Relaxed structures: W4SSe7

Biaxial strain was applied to W4SSe7 in the (001) plane. Positive strain is tensile. Indices refer to the conventional cell of the ordered crystal (Pm). On the hexagonal axes of the simpler crystal in which S and Se aren't told apart, (001) is of the type {0001}. The atoms and the rest of the lattice relaxed, so that the only stress is the imposed one.

W4SSe7 (Pm), -1% biaxial strain in the (001) plane, relaxed in PBE+D3(BJ) (VASP):
{"group": "Pm", "cell": {"a": 5.596, "b": 3.231, "c": 12.779, "beta": 90.01}, "sites": [["S", "1a", 0.667, 0, 0.8735], ["Se", "1a", 0.333, 0, 0.3826], ["Se", "1a", 0.3339, 0, 0.1159], ["Se", "1a", 0.6673, 0, 0.6181], ["Se", "1b", 0.1663, 0.5, 0.6205], ["Se", "1b", 0.1667, 0.5, 0.8864], ["Se", "1b", 0.8323, 0.5, 0.1155], ["Se", "1b", 0.8335, 0.5, 0.3827], ["W", "1a", 0.3366, 0, 0.7532], ["W", "1a", 0.6668, 0, 0.2494], ["W", "1b", 0.1662, 0.5, 0.249], ["W", "1b", 0.8304, 0.5, 0.7532]]}

W4SSe7 (Pm), -0.5% biaxial strain in the (001) plane, relaxed in PBE+D3(BJ) (VASP):
{"group": "Pm", "cell": {"a": 5.624, "b": 3.248, "c": 12.754, "beta": 90.01}, "sites": [["S", "1a", 0.667, 0, 0.8733], ["Se", "1a", 0.333, 0, 0.3823], ["Se", "1a", 0.3339, 0, 0.1161], ["Se", "1a", 0.6673, 0, 0.6183], ["Se", "1b", 0.1662, 0.5, 0.6208], ["Se", "1b", 0.1667, 0.5, 0.8861], ["Se", "1b", 0.8323, 0.5, 0.1158], ["Se", "1b", 0.8335, 0.5, 0.3825], ["W", "1a", 0.3368, 0, 0.7532], ["W", "1a", 0.6668, 0, 0.2494], ["W", "1b", 0.1663, 0.5, 0.249], ["W", "1b", 0.8302, 0.5, 0.7532]]}

W4SSe7 (Pm), +0.5% biaxial strain in the (001) plane, relaxed in PBE+D3(BJ) (VASP):
{"group": "Pm", "cell": {"a": 5.681, "b": 3.28, "c": 12.704, "beta": 90.01}, "sites": [["S", "1a", 0.667, 0, 0.8729], ["Se", "1a", 0.333, 0, 0.3819], ["Se", "1a", 0.3339, 0, 0.1166], ["Se", "1a", 0.6674, 0, 0.6186], ["Se", "1b", 0.1662, 0.5, 0.6213], ["Se", "1b", 0.1667, 0.5, 0.8856], ["Se", "1b", 0.8323, 0.5, 0.1163], ["Se", "1b", 0.8335, 0.5, 0.382], ["W", "1a", 0.3371, 0, 0.7532], ["W", "1a", 0.6668, 0, 0.2494], ["W", "1b", 0.1663, 0.5, 0.2491], ["W", "1b", 0.8299, 0.5, 0.7532]]}

W4SSe7 (Pm), +1% biaxial strain in the (001) plane, relaxed in PBE+D3(BJ) (VASP):
{"group": "Pm", "cell": {"a": 5.709, "b": 3.297, "c": 12.681, "beta": 90.01}, "sites": [["S", "1a", 0.667, 0, 0.8727], ["Se", "1a", 0.333, 0, 0.3816], ["Se", "1a", 0.3339, 0, 0.1168], ["Se", "1a", 0.6674, 0, 0.6188], ["Se", "1b", 0.1662, 0.5, 0.6216], ["Se", "1b", 0.1667, 0.5, 0.8854], ["Se", "1b", 0.8323, 0.5, 0.1165], ["Se", "1b", 0.8335, 0.5, 0.3817], ["W", "1a", 0.3372, 0, 0.7532], ["W", "1a", 0.6668, 0, 0.2494], ["W", "1b", 0.1663, 0.5, 0.2491], ["W", "1b", 0.8298, 0.5, 0.7532]]}

W4SSe7 (Pm), +1% biaxial strain in the (001) plane, other dimensions held, relaxed in PBE+D3(BJ) (VASP):
{"group": "Pm", "cell": {"a": 5.709, "b": 3.297, "c": 12.729, "beta": 90.01}, "sites": [["S", "1a", 0.667, 0, 0.8722], ["Se", "1a", 0.333, 0, 0.3812], ["Se", "1a", 0.3339, 0, 0.1173], ["Se", "1a", 0.6674, 0, 0.6192], ["Se", "1b", 0.1662, 0.5, 0.622], ["Se", "1b", 0.1667, 0.5, 0.8849], ["Se", "1b", 0.8324, 0.5, 0.117], ["Se", "1b", 0.8335, 0.5, 0.3813], ["W", "1a", 0.3372, 0, 0.7532], ["W", "1a", 0.6668, 0, 0.2494], ["W", "1b", 0.1663, 0.5, 0.2491], ["W", "1b", 0.8298, 0.5, 0.7532]]}
